Trigonal MgCd2Zn3Te6 from first principles

MgCd2Zn3Te6 was derived from MgCd2Zn3S6 (P3m1; itself made from CdS by substitution) by replacing S by Te.

Method
Our DFT code relaxed the cell in r2SCAN, with our DFT code's soft PAW datasets, plane waves to 500 eV, Gaussian smearing of 0.02 eV. A copy was also relaxed with the hybrid HSE06 (VASP) and PBEsol (our DFT code).

Computing times, on virtual CPUs of a shared AMD EPYC server
Method | k-points | One run
r2SCAN (our DFT code) | 7×7×1 | 73 s on 1 CPU
PBEsol (our DFT code) | 7×7×1 | 47 s on 1 CPU
r2SCAN+D3(BJ)-ATM (our DFT code) | 7×7×1 | 30 s on 1 CPU
mBEEF (VASP) | 7×7×1 | not given
B3LYP (VASP) | 4×4×1 | not given
HSE06 (VASP) | 4×4×1 | not given
One run is the wall time to compute the 12-atom cell from scratch, at fixed geometry with those k-points, plus any analysis of its bands, orbitals and charges, which differs between methods. Semilocal runs correct the energies, forces and stresses of B3LYP (VASP) and HSE06 (VASP) for a coarse k-mesh, and a single run's time leaves them out.

Spin-orbit coupling is left out of the properties listed below, though the crystal holds Te. The HSE06 k-mesh is coarse, which can put its gap about 0.05 eV off.

Structure
The crystal is trigonal (P3m1). Its primitive cell in POSCAR format:
MgCd2Zn3Te6
1.0
4.46 0 0
-2.23 3.8625 0
0 0 22.0102
Mg Te Zn Cd
1 6 3 2
Direct
0.6667 0.3333 0.8433
0 0 0.1287
0.3333 0.6667 0.2862
0.6667 0.3333 0.4433
0 0 0.6204
0.3333 0.6667 0.7981
0.6667 0.3333 0.9707
0 0 0.0084
0.3333 0.6667 0.1657
0.6667 0.3333 0.323
0 0 0.4924
0.3333 0.6667 0.6699

Stability
At 0 K, r2SCAN finds a vibration that is very soft or unstable.

Properties
Property | r2SCAN | HSE06 | PBEsol
Band gap (eV) | 1.39 | 1.76 | 0.85
Formation energy (eV/atom) | −0.628 | −0.657 | −0.446
Volume per atom (Å³) | 31.60 | 31.86 | 30.82
Bulk modulus (GPa) | n/a | n/a | 44
Harmonic-mean electron mass (m_e) | 0.115 | 0.118 | 0.081
Harmonic-mean hole mass (m_e) | 0.34 | 0.35 | 0.25

In r2SCAN the gap is direct; the valence edge is mainly Te p; the conduction edge is mainly Zn s and Te s. Local-orbital PBEsol+D3(BJ) in the program SIESTA disagrees on the formation energy, giving −0.254 eV/atom.